Hexagonal HfMo2N3 from first principles

HfMo2N3 was modelled from HfMo2N3 (P-3m1; itself made from MoN by substitution) by rearranging the Mo and Hf atoms into a pattern of space group P63/mmc.

We optimised the atoms and lattice with plane-wave PBE in GPAW, keeping the symmetry. For comparison we relaxed it with the machine-learned potential SevenNet-l3i5.

Computing times, on virtual CPUs of a shared server
Method | k-points | One run
PBE (GPAW) | 13×13×2 | 3.4 min on 8 CPUs
SevenNet-l3i5 | n/a | 1 s on 1 CPU
One run is the wall time to compute the 12-atom cell from scratch, at fixed geometry with those k-points, plus any analysis of its bands, orbitals and charges, which differs between methods.

A machine-learned potential finds that this structure, once disturbed, distorts and gains at least 15 meV per atom. The density of states is a broadened average over interpolated bands, and can be 20% or more from the value at the Fermi level itself.

The crystal is hexagonal, P63/mmc (No. 194), with a = 2.922 Å, c = 17.313 Å. Its sites are N 2c (1/3, 2/3, 1/4), 4f (2/3, 1/3, 0.0880); Mo 4e (0, 0, 0.1688); Hf 2a (0, 0, 0).

Formation energy (eV/atom): PBE gives −0.664, SevenNet-l3i5 gives −0.727
Volume per atom (Å³): PBE gives 10.66, SevenNet-l3i5 gives 10.96
Bulk modulus (GPa): SevenNet-l3i5 gives 184
Density of states within 0.4 eV of E_F (states/eV per atom): PBE gives 0.35

It has no band gap in PBE, and the states at the Fermi level are mainly Mo d.

At 0 K, SevenNet-l3i5 finds it unstable, with imaginary vibration in a supercell of 48 atoms (down to 111i cm⁻¹).